Relaxed structures: KMgF3

One point defect at a time was put into KMgF3: Mg vacancy; K vacancy. The perfect cell has 40 atoms. Its lattice was held, and the atoms relaxed.

KMgF3 (Pm-3m), relaxed in LDA (SIESTA):
{"group": "Pm-3m", "cell": {"a": 3.929}, "sites": [["F", "3d", 0, 0, 0.5], ["K", "1b", 0.5, 0.5, 0.5], ["Mg", "1a", 0, 0, 0]]}

A neutral Mg vacancy in KMgF3 (Pm-3m), 40-atom cell, spin-polarized, relaxed in r2SCAN (VASP):
{"group": "Pm-3m", "cell": {"a": 7.941}, "sites": [["F", "6e", 0, 0, 0.2595], ["F", "6f", 0.2491, 0.5, 0.5], ["F", "12h", 0, 0.2503, 0.5], ["K", "8g", 0.2437, 0.2437, 0.2437], ["Mg", "1b", 0.5, 0.5, 0.5], ["Mg", "3c", 0, 0.5, 0.5], ["Mg", "3d", 0, 0, 0.5]]}

A neutral Mg vacancy in KMgF3 (Pm-3m), 40-atom cell, spin-polarized, relaxed in LDA (SIESTA):
{"group": "Pm-3m", "cell": {"a": 7.858}, "sites": [["F", "6e", 0, 0, 0.2558], ["F", "6f", 0.2492, 0.5, 0.5], ["F", "12h", 0, 0.2501, 0.5], ["K", "8g", 0.2432, 0.2432, 0.2432], ["Mg", "1b", 0.5, 0.5, 0.5], ["Mg", "3c", 0, 0.5, 0.5], ["Mg", "3d", 0, 0, 0.5]]}

A neutral K vacancy in KMgF3 (Pm-3m), 40-atom cell, spin-polarized, relaxed in r2SCAN (VASP):
{"group": "Pm-3m", "cell": {"a": 7.941}, "sites": [["F", "12i", 0, 0.2561, 0.2561], ["F", "12j", 0.2509, 0.2509, 0.5], ["K", "1b", 0.5, 0.5, 0.5], ["K", "3c", 0, 0.5, 0.5], ["K", "3d", 0, 0, 0.5], ["Mg", "8g", 0.2474, 0.2474, 0.2474]]}

A neutral K vacancy in KMgF3 (Pm-3m), 40-atom cell, spin-polarized, relaxed in LDA (SIESTA) (doubtful):
{"group": "Pm-3m", "cell": {"a": 7.858}, "sites": [["F", "12i", 0, 0.2586, 0.2586], ["F", "12j", 0.2514, 0.2514, 0.5], ["K", "1b", 0.5, 0.5, 0.5], ["K", "3c", 0, 0.5, 0.5], ["K", "3d", 0, 0, 0.5], ["Mg", "8g", 0.2477, 0.2477, 0.2477]]}
